Relaxed structures: Sc4RuIr3

One point defect at a time was put into Sc4RuIr3: Sc vacancy; Ru vacancy; Ru-on-Ir antisite (site 2 of 2). The perfect cell has 32 atoms. Its lattice was held, and the atoms relaxed.

A neutral Sc vacancy in Sc4RuIr3 (I4/mmm), 32-atom cell, relaxed in r2SCAN:
31
Lattice="-4.5316 4.5316 0 -4.5316 -4.5316 0 0 4.5316 12.8137" pbc="T T T"
Sc -4.532 -2.266 1.586
Sc -6.797 0 1.579
Sc -2.266 0 1.591
Sc -4.532 2.266 1.586
Ir -4.523 0 3.211
Ir -6.797 2.274 3.223
Ir -2.266 2.258 3.223
Ir -4.541 4.532 3.211
Sc -4.532 -2.266 4.854
Sc -6.797 0 4.875
Sc -2.266 0 4.942
Sc -4.532 2.266 4.854
Ir -4.529 0 6.431
Ru -2.266 2.239 6.438
Ru -6.797 2.292 6.438
Ir -4.534 4.532 6.431
Sc -4.532 2.266 7.989
Sc -2.266 4.532 7.986
Sc -4.532 6.797 7.989
Ir -4.504 0 9.584
Ir -2.266 2.247 9.58
Ir -6.797 2.285 9.58
Ir -4.559 4.532 9.584
Sc -6.797 4.532 11.139
Sc -4.532 2.266 11.196
Sc -2.266 4.532 11.155
Sc -4.532 6.797 11.196
Ru -4.527 0 12.802
Ir -6.797 2.271 12.801
Ir -2.266 2.261 12.801
Ru -4.537 4.532 12.802

A neutral Sc vacancy in Sc4RuIr3 (I4/mmm), 32-atom cell, relaxed in PBEsol:
31
Lattice="-4.4977 4.4977 0 -4.4977 -4.4977 0 0 4.4977 12.716" pbc="T T T"
Sc -4.498 -2.249 1.572
Sc -6.747 0 1.567
Sc -2.249 0 1.577
Sc -4.498 2.249 1.572
Ir -4.489 0 3.189
Ir -2.249 2.242 3.198
Ir -6.747 2.256 3.198
Ir -4.506 4.498 3.189
Sc -4.498 -2.249 4.82
Sc -6.747 0 4.839
Sc -4.498 2.249 4.82
Sc -2.249 0 4.902
Ir -4.488 0 6.39
Ru -2.249 2.221 6.393
Ru -6.747 2.277 6.393
Ir -4.507 4.498 6.39
Sc -4.498 2.249 7.927
Sc -2.249 4.498 7.928
Sc -4.498 6.747 7.927
Ir -4.463 0 9.504
Ir -2.249 2.221 9.502
Ir -6.747 2.277 9.502
Ir -4.533 4.498 9.504
Sc -4.498 2.249 11.107
Sc -6.747 4.498 11.062
Sc -2.249 4.498 11.067
Sc -4.498 6.747 11.107
Ru -4.494 0 12.703
Ir -2.249 2.245 12.702
Ir -6.747 2.253 12.702
Ru -4.502 4.498 12.703

A neutral Ru vacancy in Sc4RuIr3 (I4/mmm), 32-atom cell, relaxed in r2SCAN:
{"group": "I4/mmm", "cell": {"a": 6.409, "c": 25.627}, "sites": [["Ir", "4c", 0, 0.5, 0], ["Ir", "4e", 0, 0, 0.1251], ["Ir", "4e", 0, 0, 0.2506], ["Ir", "4e", 0, 0, 0.3763], ["Ir", "8g", 0, 0.5, 0.1245], ["Ru", "2b", 0, 0, 0.5], ["Ru", "4d", 0, 0.5, 0.25], ["Sc", "16m", 0.2497, 0.2497, 0.0622], ["Sc", "16m", 0.2498, 0.2498, 0.1884]]}

A neutral Ru vacancy in Sc4RuIr3 (I4/mmm), 32-atom cell, relaxed in PBEsol:
{"group": "I4/mmm", "cell": {"a": 6.361, "c": 25.432}, "sites": [["Ir", "4c", 0, 0.5, 0], ["Ir", "4e", 0, 0, 0.1254], ["Ir", "4e", 0, 0, 0.2506], ["Ir", "4e", 0, 0, 0.3764], ["Ir", "8g", 0, 0.5, 0.1245], ["Ru", "2b", 0, 0, 0.5], ["Ru", "4d", 0, 0.5, 0.25], ["Sc", "16m", 0.2492, 0.2492, 0.0621], ["Sc", "16m", 0.25, 0.25, 0.1883]]}

A neutral Ru-on-Ir antisite (site 2 of 2) in Sc4RuIr3 (I4/mmm), 32-atom cell, relaxed in r2SCAN:
{"group": "I4mm", "cell": {"a": 6.409, "c": 25.627}, "sites": [["Ir", "2a", 0, 0, 0.0001], ["Ir", "2a", 0, 0, 0.1252], ["Ir", "2a", 0, 0, 0.3749], ["Ir", "2a", 0, 0, 0.4998], ["Ir", "2a", 0, 0, 0.625], ["Ir", "4b", 0, 0.5, 0.1248], ["Ir", "4b", 0, 0.5, 0.25], ["Ir", "4b", 0, 0.5, 0.3752], ["Ru", "2a", 0, 0, 0.2502], ["Ru", "2a", 0, 0, 0.7498], ["Ru", "2a", 0, 0, 0.8751], ["Ru", "4b", 0, 0.5, 0], ["Sc", "8c", 0.2485, 0.2485, 0.8123], ["Sc", "8c", 0.2486, 0.2486, 0.9377], ["Sc", "8c", 0.2498, 0.2498, 0.1883], ["Sc", "8c", 0.2498, 0.2498, 0.5617]]}

A neutral Ru-on-Ir antisite (site 2 of 2) in Sc4RuIr3 (I4/mmm), 32-atom cell, relaxed in PBEsol:
{"group": "I4mm", "cell": {"a": 6.361, "c": 25.432}, "sites": [["Ir", "2a", 0, 0, 0.0001], ["Ir", "2a", 0, 0, 0.1251], ["Ir", "2a", 0, 0, 0.3749], ["Ir", "2a", 0, 0, 0.4997], ["Ir", "2a", 0, 0, 0.625], ["Ir", "4b", 0, 0.5, 0.1249], ["Ir", "4b", 0, 0.5, 0.25], ["Ir", "4b", 0, 0.5, 0.3751], ["Ru", "2a", 0, 0, 0.2502], ["Ru", "2a", 0, 0, 0.7497], ["Ru", "2a", 0, 0, 0.8751], ["Ru", "4b", 0, 0.5, 0], ["Sc", "8c", 0.2485, 0.2485, 0.8123], ["Sc", "8c", 0.2486, 0.2486, 0.9377], ["Sc", "8c", 0.2498, 0.2498, 0.1883], ["Sc", "8c", 0.2498, 0.2498, 0.5617]]}
